Relaxed structures: VMnCoSi

In VMnCoSi, one V atom in 8 was replaced by Ti or Nb. All runs used one cell of 32 atoms, in which the atoms and the lattice relaxed.

VMnCoSi (F-43m), spin-polarized, relaxed in r2SCAN (VASP) (doubtful):
{"group": "F-43m", "cell": {"a": 5.624}, "sites": [["Co", "4c", 0.25, 0.25, 0.25], ["Mn", "4d", 0.25, 0.25, 0.75], ["Si", "4b", 0, 0, 0.5], ["V", "4a", 0, 0, 0]]}

VMnCoSi (F-43m), spin-polarized, relaxed in PBEsol (GPAW):
{"group": "F-43m", "cell": {"a": 5.603}, "sites": [["Co", "4c", 0.25, 0.25, 0.25], ["Mn", "4d", 0.25, 0.25, 0.75], ["Si", "4b", 0, 0, 0.5], ["V", "4a", 0, 0, 0]]}

Ti substituting for V in VMnCoSi (F-43m), 1 in 8, spin-polarized, relaxed in r2SCAN (VASP) (doubtful):
{"group": "F-43m", "cell": {"a": 11.258}, "sites": [["Co", "16e", 0.1244, 0.1244, 0.3756], ["Co", "16e", 0.1255, 0.1255, 0.8746], ["Mn", "16e", 0.1258, 0.1258, 0.6258], ["Mn", "16e", 0.1267, 0.1267, 0.1267], ["Si", "4c", 0.25, 0.25, 0.25], ["Si", "4d", 0.25, 0.25, 0.75], ["Si", "24f", 0, 0, 0.251], ["Ti", "4a", 0, 0, 0], ["V", "4b", 0, 0, 0.5], ["V", "24g", 0.0015, 0.25, 0.25]]}

Ti substituting for V in VMnCoSi (F-43m), 1 in 8, spin-polarized, relaxed in PBEsol (GPAW):
{"group": "F-43m", "cell": {"a": 11.224}, "sites": [["Co", "16e", 0.1241, 0.1241, 0.3759], ["Co", "16e", 0.1252, 0.1252, 0.8748], ["Mn", "16e", 0.1257, 0.1257, 0.6257], ["Mn", "16e", 0.1269, 0.1269, 0.1269], ["Si", "4c", 0.25, 0.25, 0.25], ["Si", "4d", 0.25, 0.25, 0.75], ["Si", "24f", 0, 0, 0.2509], ["Ti", "4a", 0, 0, 0], ["V", "4b", 0, 0, 0.5], ["V", "24g", 0.001, 0.25, 0.25]]}

Nb substituting for V in VMnCoSi (F-43m), 1 in 8, spin-polarized, relaxed in r2SCAN (VASP) (doubtful):
{"group": "F-43m", "cell": {"a": 11.304}, "sites": [["Co", "16e", 0.1246, 0.1246, 0.3754], ["Co", "16e", 0.1273, 0.1273, 0.8727], ["Mn", "16e", 0.1251, 0.1251, 0.6251], ["Mn", "16e", 0.1275, 0.1275, 0.1275], ["Nb", "4a", 0, 0, 0], ["Si", "4c", 0.25, 0.25, 0.25], ["Si", "4d", 0.25, 0.25, 0.75], ["Si", "24f", 0, 0, 0.252], ["V", "4b", 0, 0, 0.5], ["V", "24g", 0.0008, 0.25, 0.25]]}

Nb substituting for V in VMnCoSi (F-43m), 1 in 8, spin-polarized, relaxed in PBEsol (GPAW):
{"group": "F-43m", "cell": {"a": 11.262}, "sites": [["Co", "16e", 0.1244, 0.1244, 0.3756], ["Co", "16e", 0.1273, 0.1273, 0.8727], ["Mn", "16e", 0.1249, 0.1249, 0.6249], ["Mn", "16e", 0.1278, 0.1278, 0.1278], ["Nb", "4a", 0, 0, 0], ["Si", "4c", 0.25, 0.25, 0.25], ["Si", "4d", 0.25, 0.25, 0.75], ["Si", "24f", 0, 0, 0.2517], ["V", "4b", 0, 0, 0.5], ["V", "24g", 0.0004, 0.25, 0.25]]}
